Relaxed structures: K2RuMoO6

One point defect at a time was put into K2RuMoO6: O vacancy (next to 2 Ru); K vacancy; H interstitial. The perfect cell has 30 atoms. Its lattice was held, and the atoms relaxed.

A neutral O vacancy (next to 2 Ru) in K2RuMoO6 (P4/mmm), 30-atom cell, relaxed in PBE:
{"group": "P2/m", "cell": {"a": 5.555, "b": 7.875, "c": 8.784, "beta": 108.43}, "sites": [["K", "2j", 0.5, 0.2524, 0], ["K", "4o", 0.1671, 0.2513, 0.3335], ["Mo", "1a", 0, 0, 0], ["Mo", "2m", 0.3331, 0, 0.6665], ["O", "1c", 0, 0, 0.5], ["O", "1f", 0, 0.5, 0.5], ["O", "1g", 0.5, 0, 0.5], ["O", "2i", 0, 0.2415, 0], ["O", "2m", 0.1658, 0, 0.8336], ["O", "2m", 0.3348, 0, 0.1672], ["O", "2n", 0.1854, 0.5, 0.8527], ["O", "2n", 0.3307, 0.5, 0.194], ["O", "4o", 0.3307, 0.2426, 0.6656], ["Ru", "1b", 0, 0.5, 0], ["Ru", "2n", 0.3181, 0.5, 0.6758]]}

A neutral K vacancy in K2RuMoO6 (P4/mmm), 30-atom cell, relaxed in PBE:
{"group": "Cmm2", "cell": {"a": 5.555, "b": 16.666, "c": 7.875}, "sites": [["K", "2a", 0, 0, 0.2564], ["K", "4e", 0, 0.3324, 0.2555], ["K", "4e", 0, 0.3342, 0.7446], ["Mo", "2b", 0, 0.5, 0.9955], ["Mo", "4e", 0, 0.165, 0.9978], ["O", "2b", 0, 0.5, 0.241], ["O", "2b", 0, 0.5, 0.7586], ["O", "4c", 0.25, 0.25, 0.5012], ["O", "4c", 0.25, 0.25, 0.9989], ["O", "4e", 0, 0.1658, 0.2413], ["O", "4e", 0, 0.1663, 0.7582], ["O", "8f", 0.249, 0.417, 0.5003], ["O", "8f", 0.2492, 0.4164, 0.9998], ["Ru", "2b", 0, 0.5, 0.5034], ["Ru", "4e", 0, 0.1648, 0.5031]]}

A neutral H interstitial in K2RuMoO6 (P4/mmm), 30-atom cell, relaxed in PBE:
31
Lattice="-3.9282 -3.9282 0 0 0 -7.8747 7.8564 -3.9282 0" pbc="T T T"
O -0.003 -5.887 -7.851
Mo 1.968 -5.893 -7.852
O 3.928 -5.892 -7.857
Mo 5.889 -5.892 -7.852
O 5.892 -3.928 -7.854
O 0.003 -1.97 -7.851
O -1.969 -3.924 -7.848
O 1.969 -3.932 -7.848
Mo 1.964 -1.964 -7.846
O 1.944 -5.906 -5.955
O -1.944 -1.951 -5.955
O 1.964 -1.964 -5.952
K 3.949 -7.828 -5.826
K 3.908 -3.956 -5.826
K 0 -3.928 -5.848
Ru 1.843 -5.915 -3.941
O 1.957 -3.966 -3.914
O -1.957 -3.89 -3.914
O 5.892 -3.928 -3.924
O 0.068 -1.954 -3.928
Ru 1.964 -1.964 -3.93
O 3.861 -1.974 -3.928
Ru -1.843 -1.942 -3.941
O 3.928 -5.892 -3.767
H 3.928 -5.892 -2.797
K 0 -3.928 -1.994
O 1.962 -5.899 -1.889
O 5.894 -5.886 -1.889
K 3.911 -3.8 -1.938
O 1.964 -1.964 -1.874
K 0.017 -0.128 -1.938
